Relaxed structures: NiZnGa

The amount of Fe in NiZnGa was varied, by putting it in place of one Ni atom in cells of 24 and 12 atoms. In each cell the atoms and the lattice relaxed.

NiZnGa (P42/mmc), relaxed in LAK (VASP):
{"group": "P4_2/mmc", "cell": {"a": 4.23, "c": 5.236}, "sites": [["Ga", "2d", 0, 0.5, 0.5], ["Ni", "2e", 0, 0, 0.25], ["Zn", "2c", 0, 0.5, 0]]}

NiZnGa (P42/mmc), relaxed in HSE06 (our DFT code):
{"group": "P4_2/mmc", "cell": {"a": 4.136, "c": 5.245}, "sites": [["Ga", "2d", 0, 0.5, 0.5], ["Ni", "2e", 0, 0, 0.25], ["Zn", "2c", 0, 0.5, 0]]}

Fe substituting for Ni in NiZnGa (P42/mmc), 12.5% Fe, relaxed in r2SCAN (our DFT code):
{"group": "I-4m2", "cell": {"a": 8.265, "c": 10.355}, "sites": [["Fe", "2b", 0, 0, 0.5], ["Ga", "8i", 0, 0.2466, 0.6227], ["Ga", "8i", 0, 0.2513, 0.1247], ["Ni", "2a", 0, 0, 0], ["Ni", "2c", 0, 0.5, 0.25], ["Ni", "2d", 0, 0.5, 0.75], ["Ni", "4e", 0, 0, 0.2464], ["Ni", "4f", 0, 0.5, 0.0001], ["Zn", "8i", 0, 0.2484, 0.3747], ["Zn", "8i", 0, 0.2514, 0.8744]]}

Fe substituting for Ni in NiZnGa (P42/mmc), 12.5% Fe, relaxed in PBEsol (our DFT code):
{"group": "I-4m2", "cell": {"a": 8.236, "c": 10.328}, "sites": [["Fe", "2b", 0, 0, 0.5], ["Ga", "8i", 0, 0.2471, 0.623], ["Ga", "8i", 0, 0.2511, 0.1247], ["Ni", "2a", 0, 0, 0], ["Ni", "2c", 0, 0.5, 0.25], ["Ni", "2d", 0, 0.5, 0.75], ["Ni", "4e", 0, 0, 0.247], ["Ni", "4f", 0, 0.5, 0.0001], ["Zn", "8i", 0, 0.2486, 0.3747], ["Zn", "8i", 0, 0.2512, 0.8744]]}

Fe substituting for Ni in NiZnGa (P42/mmc), 12.5% Fe, relaxed in HSE06 (our DFT code):
{"group": "I-4m2", "cell": {"a": 8.293, "c": 10.449}, "sites": [["Fe", "2b", 0, 0, 0.5], ["Ga", "8i", 0, 0.2451, 0.622], ["Ga", "8i", 0, 0.2514, 0.1249], ["Ni", "2a", 0, 0, 0], ["Ni", "2c", 0, 0.5, 0.25], ["Ni", "2d", 0, 0.5, 0.75], ["Ni", "4e", 0, 0, 0.2451], ["Ni", "4f", 0, 0.5, 0.0003], ["Zn", "8i", 0, 0.2475, 0.3748], ["Zn", "8i", 0, 0.2518, 0.8741]]}

Fe substituting for Ni in NiZnGa (P42/mmc), 25% Fe, relaxed in r2SCAN (our DFT code):
{"group": "I-42m", "cell": {"a": 5.831, "c": 10.4}, "sites": [["Fe", "2a", 0, 0, 0], ["Ga", "8i", 0.2455, 0.2455, 0.1224], ["Ni", "2b", 0, 0, 0.5], ["Ni", "4e", 0, 0, 0.2557], ["Zn", "8i", 0.2473, 0.2473, 0.8743]]}

Fe substituting for Ni in NiZnGa (P42/mmc), 25% Fe, relaxed in PBEsol (our DFT code):
{"group": "I-42m", "cell": {"a": 5.811, "c": 10.372}, "sites": [["Fe", "2a", 0, 0, 0], ["Ga", "8i", 0.246, 0.246, 0.1226], ["Ni", "2b", 0, 0, 0.5], ["Ni", "4e", 0, 0, 0.255], ["Zn", "8i", 0.2476, 0.2476, 0.8743]]}

Fe substituting for Ni in NiZnGa (P42/mmc), 25% Fe, relaxed in LAK (VASP):
{"group": "I-42m", "cell": {"a": 5.952, "c": 10.545}, "sites": [["Fe", "2a", 0, 0, 0], ["Ga", "8i", 0.2446, 0.2446, 0.1218], ["Ni", "2b", 0, 0, 0.5], ["Ni", "4e", 0, 0, 0.2567], ["Zn", "8i", 0.2466, 0.2466, 0.8745]]}

Fe substituting for Ni in NiZnGa (P42/mmc), 25% Fe, relaxed in HSE06 (our DFT code):
{"group": "I-42m", "cell": {"a": 5.841, "c": 10.512}, "sites": [["Fe", "2a", 0, 0, 0], ["Ga", "8i", 0.2442, 0.2442, 0.1214], ["Ni", "2b", 0, 0, 0.5], ["Ni", "4e", 0, 0, 0.2574], ["Zn", "8i", 0.2464, 0.2464, 0.8743]]}
